Relaxed structures from a DFT study of β-Ga2O3 (C2/m) with Sb on 1.67% of the Ga sites (6.3×10²⁰ cm⁻³); periodic array of neutral dopants, site beside 6 O, at the undoped r2SCAN lattice

They can include metastable forms, forms that only their symmetry keeps from distorting, and reference structures, such as a clean host or a free molecule. Many lattices were held, and may come from another functional.

A doped cell (59 Ga, 90 O and 1 Sb atoms), relaxed in r2SCAN on the undoped crystal's lattice:
150
Lattice="7.5168 7.5993 -5.6385 7.5168 -7.5993 -5.6385 -10.8679 0 -5.6456" pbc="T T T"
Ga 4.86 -0.004 -15.251
O 1.581 -0.004 -14.714
O 5.335 -0.008 -13.483
Ga 2.053 3.03 -12.953
Ga 2.058 -3.035 -12.945
Ga 2.058 -0.004 -12.945
O 3.062 -1.52 -12.669
O 9.199 -0.005 -12.659
O 3.053 1.513 -12.666
Ga -1.139 -3.034 -12.329
Ga 4.964 -1.52 -12.324
Ga -1.139 -0.005 -12.329
Ga 11.108 -0.001 -12.332
Ga 4.96 1.509 -12.331
Ga -1.127 3.018 -12.308
O 0.74 -3.036 -11.628
O 6.866 -1.52 -11.636
O 0.74 -0.004 -11.628
O 12.989 -0.004 -11.608
O 6.87 1.488 -11.637
O 0.745 3.026 -11.618
O -1.311 -4.553 -10.925
O 4.804 -3.03 -10.935
O -1.313 -1.52 -10.932
O 10.939 -1.52 -10.939
O 4.804 -0.01 -10.935
O -1.311 1.513 -10.925
O 10.94 1.515 -10.923
O 4.79 3.009 -10.943
O -1.328 4.568 -10.923
Ga 0.575 -4.556 -10.226
Ga 6.706 -3.013 -10.246
Ga 0.573 -1.52 -10.237
Ga 12.815 -1.52 -10.221
Ga 6.706 -0.026 -10.246
Ga 0.575 1.516 -10.226
Ga 12.814 1.517 -10.227
Ga 6.707 2.952 -10.249
Ga 0.556 4.554 -10.231
O -3.662 -6.091 -9.908
O 2.478 -4.553 -9.896
O -3.636 -3.038 -9.91
O 8.616 -3.032 -9.904
O 2.476 -1.52 -9.901
O -3.636 -0.001 -9.91
O 8.616 -0.007 -9.904
O 2.478 1.513 -9.896
O -3.662 3.051 -9.908
O 8.631 3.05 -9.878
O 2.456 4.535 -9.899
O -3.652 6.079 -9.936
Ga 3.484 -6.072 -9.615
Ga -2.657 -4.574 -9.638
Ga 3.48 -3.036 -9.621
Ga -2.635 -1.52 -9.619
Ga 9.621 -1.52 -9.615
Ga 3.48 -0.003 -9.621
Ga -2.657 1.534 -9.638
Ga 9.612 1.51 -9.611
Ga 3.484 3.032 -9.615
Ga -2.657 4.564 -9.613
Ga 3.399 6.079 -9.622
O 0.19 -6.075 -9.072
O -5.934 -4.554 -9.091
O 6.346 -4.501 -9.078
O 0.204 -3.036 -9.081
O -5.927 -1.52 -9.1
O 6.334 -1.52 -9.078
O 0.204 -0.004 -9.081
O -5.934 1.514 -9.091
O 6.346 1.462 -9.078
O 0.19 3.035 -9.072
O -5.935 4.563 -9.076
O 0.207 6.079 -9.075
O 6.221 4.306 -8.958
O -2.207 -4.585 -7.865
O -2.207 1.545 -7.865
O 3.96 6.079 -7.866
O 3.923 -6.073 -7.837
O 10.104 -4.549 -7.84
O 3.949 -3.033 -7.849
O -2.169 -1.52 -7.842
O 10.1 -1.52 -7.843
O 3.949 -0.007 -7.849
O 10.104 1.51 -7.84
O 3.923 3.034 -7.837
O 10.135 4.535 -7.792
O -2.182 4.568 -7.845
Ga 0.691 -6.081 -7.307
Ga 6.829 -4.552 -7.311
Ga 0.69 -3.056 -7.316
Ga -5.462 -1.52 -7.319
Ga 6.825 -1.52 -7.312
Ga 0.69 0.017 -7.316
Ga -5.464 1.529 -7.314
Ga 6.829 1.512 -7.311
Ga 0.691 3.041 -7.307
Ga 0.681 6.079 -7.304
Ga 6.823 4.508 -7.236
O 7.799 6.079 -7.105
O 7.847 -6.051 -6.979
O 1.691 -4.566 -7.01
O -4.471 -3.048 -7.047
O 7.826 -3.034 -7.015
O 1.657 -1.52 -6.988
O -4.471 0.008 -7.047
O 7.826 -0.006 -7.015
O 1.691 1.526 -7.01
O -4.464 3.047 -7.027
O 7.847 3.011 -6.979
O 1.682 4.565 -7.02
Ga 3.603 -4.56 -6.692
Ga -2.57 -3.068 -6.721
Ga -8.661 -1.52 -6.688
Ga 3.59 -1.52 -6.691
Ga -2.57 0.028 -6.721
Ga -8.644 1.542 -6.669
Ga 3.603 1.52 -6.692
Ga -2.557 3.051 -6.692
Ga 3.591 4.56 -6.694
O -0.678 -3.182 -6.053
O -0.678 0.142 -6.053
O 5.501 -4.575 -6.003
O -6.773 -1.52 -5.985
O 5.495 -1.52 -6.005
O -6.772 1.533 -5.979
O 5.501 1.535 -6.003
O -0.646 3.072 -5.999
O 5.472 4.563 -5.97
O 3.471 -3.068 -5.315
O -2.835 -1.52 -5.349
O -8.845 -0.009 -5.285
O 3.471 0.028 -5.315
O -2.726 1.551 -5.305
O 3.423 3.044 -5.285
Ga 5.341 -3.041 -4.614
Ga -6.961 0.005 -4.593
Ga 5.341 0.001 -4.614
Ga -0.81 1.608 -4.61
Ga 5.298 3.042 -4.588
Sb -0.796 -1.52 -4.471
O -5.061 0.024 -4.26
O 1.358 -1.52 -4.208
O 1.114 1.51 -4.239
Ga 2.095 3.049 -3.972
Ga 2.225 -3.094 -3.939
Ga 2.225 0.054 -3.939
O -1.296 0.254 -3.32
O 2.618 0.025 -2.153
Ga -0.694 0.051 -1.597

A doped cell (59 Ga, 90 O and 1 Sb atoms), relaxed in r2SCAN on the undoped crystal's lattice:
150
Lattice="7.5168 7.5993 -5.6385 7.5168 -7.5993 -5.6385 -10.8679 0 -5.6456" pbc="T T T"
Ga 4.873 0.006 -15.252
O 1.613 0.024 -14.687
O 5.341 0.017 -13.477
Ga 2.09 -3.033 -12.929
Ga 2.086 0.02 -12.921
Ga 2.076 3.069 -12.92
O 3.077 -1.507 -12.644
O 9.17 0.013 -12.615
O 3.075 1.547 -12.64
Ga -1.164 3.027 -12.355
Ga -1.139 -3.053 -12.322
Ga 4.983 -1.51 -12.328
Ga -1.146 -0.008 -12.33
Ga 4.977 1.54 -12.318
Ga 11.062 0.064 -12.19
O 0.7 3.014 -11.655
O 0.754 -3.057 -11.629
O 6.858 -1.518 -11.626
O 0.743 -0.007 -11.632
O 13.003 0.027 -11.583
O 6.86 1.53 -11.631
O -1.305 -1.534 -10.956
O -1.329 1.499 -10.951
O -1.303 -4.572 -10.933
O 4.809 -3.044 -10.929
O 4.807 0.002 -10.925
O 10.933 1.541 -10.887
O 4.808 3.054 -10.932
O -1.363 4.561 -10.94
O 10.929 -1.52 -10.795
Ga 0.599 -4.587 -10.245
Ga 6.686 -3.045 -10.233
Ga 0.576 -1.537 -10.236
Ga 12.821 -1.503 -10.192
Ga 6.681 0.003 -10.23
Ga 0.562 1.509 -10.246
Ga 12.848 1.532 -10.202
Ga 6.692 3.051 -10.245
Ga 0.448 4.526 -10.223
O -3.633 -6.07 -9.899
O 2.506 -4.611 -9.9
O -3.657 -3.047 -9.928
O 8.588 -3.047 -9.887
O 2.486 -1.552 -9.902
O -3.661 0.014 -9.932
O 8.581 0 -9.887
O 2.472 1.484 -9.898
O -3.649 3.038 -9.91
O 8.603 3.045 -9.905
O 2.29 4.416 -9.907
O -3.653 6.094 -9.894
Ga -2.67 -1.515 -9.703
Ga -2.64 -4.552 -9.635
Ga 3.483 -3.074 -9.619
Ga 9.561 -1.523 -9.562
Ga 3.478 -0.032 -9.619
Ga -2.648 1.525 -9.645
Ga 9.576 1.519 -9.607
Ga 3.473 2.993 -9.612
Ga -2.681 4.566 -9.608
Sb 3.694 5.856 -9.545
O 0.244 -6.109 -9.088
O 6.325 -4.571 -9.076
O -5.91 -4.546 -9.061
O 0.24 -3.068 -9.091
O -5.922 -1.516 -9.08
O 6.325 -1.524 -9.075
O 0.227 -0.013 -9.089
O -5.925 1.523 -9.079
O 6.325 1.531 -9.078
O 0.109 2.99 -9.067
O -5.892 4.557 -9.059
O 6.382 4.599 -9.105
O 0.181 6.077 -9.066
O -2.099 -1.509 -7.983
O -2.152 -4.558 -7.866
O -2.169 1.547 -7.876
O 3.956 -6.095 -7.819
O 10.088 -4.57 -7.83
O 3.969 -3.044 -7.848
O 10.085 -1.531 -7.818
O 3.968 -0.001 -7.85
O 10.067 1.507 -7.848
O 3.951 3.07 -7.828
O -2.182 4.568 -7.844
O 10.069 4.561 -7.844
O 3.886 6.138 -7.571
Ga 0.671 -6.072 -7.304
Ga 6.809 -4.566 -7.304
Ga 0.731 -3.046 -7.328
Ga -5.446 -1.508 -7.304
Ga 6.809 -1.529 -7.307
Ga 0.745 0.017 -7.333
Ga -5.432 1.518 -7.31
Ga 6.808 1.515 -7.307
Ga 0.671 3.041 -7.319
Ga 6.797 4.565 -7.306
Ga 0.675 6.088 -7.293
O 7.802 -6.091 -7.025
O 1.705 -4.573 -7.022
O -4.421 -3.015 -7.006
O 7.813 -3.048 -7.018
O 1.713 -1.519 -7.034
O -4.427 0.003 -7.038
O 7.805 -0.008 -7.023
O 1.715 1.549 -7.037
O -4.439 3.039 -7.017
O 7.798 3.041 -7.026
O 1.665 4.56 -7.009
O 7.791 6.09 -7.02
Ga -2.47 -3.002 -6.795
Ga -2.477 0.015 -6.803
Ga 3.608 -4.554 -6.692
Ga -8.684 -1.514 -6.704
Ga 3.611 -1.52 -6.691
Ga -8.671 1.508 -6.684
Ga 3.611 1.527 -6.699
Ga -2.536 3.044 -6.681
Ga 3.557 4.547 -6.557
O 5.48 -4.563 -5.985
O -0.598 -3.063 -6.028
O -6.792 -1.521 -6
O 5.483 -1.522 -5.991
O -0.565 0.065 -6.025
O -6.756 1.493 -5.99
O 5.478 1.528 -5.994
O -0.649 3.048 -5.996
O 5.485 4.556 -5.966
O -2.53 -1.444 -5.563
O 3.427 -3.042 -5.291
O -8.837 -0.001 -5.294
O 3.431 0.01 -5.297
O -2.695 1.515 -5.304
O 3.418 3.044 -5.255
Ga -0.738 -1.497 -4.681
Ga 5.304 -3.04 -4.587
Ga -6.938 -0.034 -4.606
Ga 5.303 0.006 -4.593
Ga -0.816 1.518 -4.616
Ga 5.319 3.045 -4.578
O 1.13 -1.507 -4.282
O 1.09 1.521 -4.253
O -4.973 -0.108 -4.226
Ga 2.096 -3.044 -3.982
Ga 2.111 0.017 -3.98
Ga -3.998 1.473 -3.966
Ga 2.076 3.04 -3.955
O -1.21 -0.025 -3.461
O 2.57 0.002 -2.205
Ga -0.745 0.002 -1.668
